BaCaSnF8 (Cm)

This crystal was built from Sr2SnF8 (C2/m) by replacing Sr by Ca, then replacing 50% of the Ca by Ba in an ordered pattern.

The geometry is from r2SCAN (our DFT code, 500 eV cutoff) under symmetry constraints. Single-point runs followed with the hybrid HSE06 (our DFT code). Values from PBEsol (our DFT code) follow a separate relaxation.

Computing times, on virtual CPUs of a shared AMD EPYC server
Method | k-points | One run
r2SCAN (our DFT code) | 4×4×6 | 75 s on 1 CPU
PBEsol (our DFT code) | 4×4×6 | 51 s on 1 CPU
MS1 (VASP) | 4×4×6 | not given
r2SCAN+D3(BJ)-ATM (our DFT code) | 4×4×6 | 52 s on 1 CPU
HSE06 (our DFT code) | 2×2×3 | 42 s on 1 CPU
RS-DDH (VASP) | 2×2×3 | not given
HSE06+BSE (VASP) | 4×4×5 | not given
One run is the wall time to compute the 11-atom cell from scratch, at fixed geometry with those k-points, plus any analysis of its bands, orbitals and charges, which differs between methods. One run of RS-DDH (VASP) leaves out the run for its permittivity. The time of a method with +BSE in its name includes its semilocal bands and screening, but not the run whose gap it borrows.

data_BaCaSnF8
_symmetry_space_group_name_H-M 'Cm'
_symmetry_Int_Tables_number 8
_cell_length_a 10.26
_cell_length_b 7.745
_cell_length_c 4.707
_cell_angle_alpha 90
_cell_angle_beta 109.8
_cell_angle_gamma 90
loop_
_atom_site_label
_atom_site_fract_x
_atom_site_fract_y
_atom_site_fract_z
F1 0.8829 0 0.2232
F2 0.1224 0 0.7371
F3 0.5599 0 0.8121
F4 0.3867 0 0.1911
F5 0.3868 0.3132 0.7471
F6 0.1395 0.1689 0.2605
Ba1 0.6547 0 0.3813
Ca1 0.3324 0 0.6465
Sn1 0.0084 0 0.9935

At 0 K, r2SCAN finds no imaginary vibration at the zone centre, though the machine-learned potential PET-MAD-S 1.6 finds it unstable, with imaginary vibration in a supercell of 22 atoms (down to 36i cm⁻¹). Its r2SCAN energy of mixing from Ca2SnF8 and Ba2SnF8 in the C2/m structure is +20 meV/atom.

Method | Band gap (eV) | Formation energy (eV/atom) | Volume per atom (Å³) | Mean static permittivity
r2SCAN | 5.33 | −3.537 | 16.00 | 7.5
HSE06 | 6.72 | n/a | n/a | n/a
PBEsol | 4.45 | −3.277 | 15.91 | 8.6

In r2SCAN the gap is nearly direct; the valence edge is mainly F p. The hybrid RS-DDH in the program VASP disagrees on the band gap, giving 9.55 eV. Excitons were added by the Bethe-Salpeter equation (HSE06+BSE, in VASP), on PBEsol bands moved rigidly to the gap of HSE06. In tests, such excitons' binding energies lay up to 35% above those of published calculations. The ions are held still. In a polar crystal their screening weakens the real binding, at times severalfold if it is well under 1 eV. The equation's k-mesh and limited bands can put its refractive index 5% off, or 10% near the absorption edge. HSE06's gap is often 1 to 3 eV too narrow in a wide-gap crystal, and about 1 eV in a thin film, which puts the excitons too low by as much, and an index up to 15% too high. In HSE06+BSE, the lowest direct exciton's binding energy is 1.59 eV, the lowest bright exciton's energy is 5.33 eV and the mean refractive index at 589 nm is 1.54. The binding energy counts from the smallest direct gap, and that exciton is dark or weak.